Relaxed structures: Nb2O5

In Nb2O5, one Nb atom in 8 was replaced by Sn or W. All runs used one cell of 28 atoms, in which the atoms and the lattice relaxed.

Sn substituting for Nb in Nb2O5 (C2/c), 1 in 8, spin-polarized, relaxed in PBE (VASP):
28
Lattice="6.5035 -2.4556 0.0714 -1.3486 4.934 5.487 -1.3657 -4.9326 5.4815" pbc="T T T"
Sn 4.302 -1.284 1.202
O -0.283 0.492 1.361
O 3.263 -2.831 2.137
O 0.769 -2.242 2.734
O 4.379 -0.238 2.938
O 1.801 0.307 3.455
Nb 3.758 1.141 4.016
Nb 3.686 -3.604 4.094
O -1.018 -0.51 4.114
Nb 0.777 -1.205 4.219
O 2.64 -2.123 4.846
O 2.634 2.771 4.797
O 0.114 -2.657 5.465
O 0.129 2.255 5.458
O 3.713 -4.637 5.58
O 3.642 0.237 5.615
O 1.107 -5.231 6.178
O 1.136 -0.3 6.222
Nb 0.051 -3.753 6.95
Nb 3.011 -1.251 6.867
O -1.689 0.577 6.879
Nb 0.145 1.224 6.944
O 1.995 -2.758 7.592
O -0.565 -2.236 8.178
O 2.995 -0.2 8.349
O 0.463 0.323 8.965
O -2.356 -0.536 9.607
Nb -0.555 -1.179 9.656

W substituting for Nb in Nb2O5 (C2/c), 1 in 8, spin-polarized, relaxed in PBE (VASP):
28
Lattice="6.473 -2.5045 0.057 -1.3814 4.9617 5.442 -1.3293 -4.9205 5.4179" pbc="T T T"
W 4.306 -1.24 1.308
O 6.073 -1.888 1.406
O 3.345 -2.782 2.02
O 0.826 -2.236 2.641
O 4.305 -0.275 2.808
O 1.822 0.334 3.447
Nb 3.646 -3.65 4.042
Nb 0.793 -1.233 4.146
O -1.001 -0.564 4.091
Nb 3.573 1.29 4.082
O 2.672 -2.137 4.762
O 2.635 2.822 4.831
O 0.144 -2.737 5.349
O 0.116 2.23 5.361
O 3.64 -4.71 5.563
O 3.644 0.249 5.559
O 1.155 -5.291 6.161
O 1.132 -0.332 6.157
Nb 2.972 -1.262 6.79
O -1.693 0.59 6.789
Nb 0.142 -3.743 6.871
Nb 0.125 1.192 6.856
O 1.956 -2.799 7.478
O -0.553 -2.22 8.081
O 2.963 -0.231 8.273
O 0.449 0.343 8.877
O 4.087 -3.032 9.529
Nb -0.6 -1.172 9.559
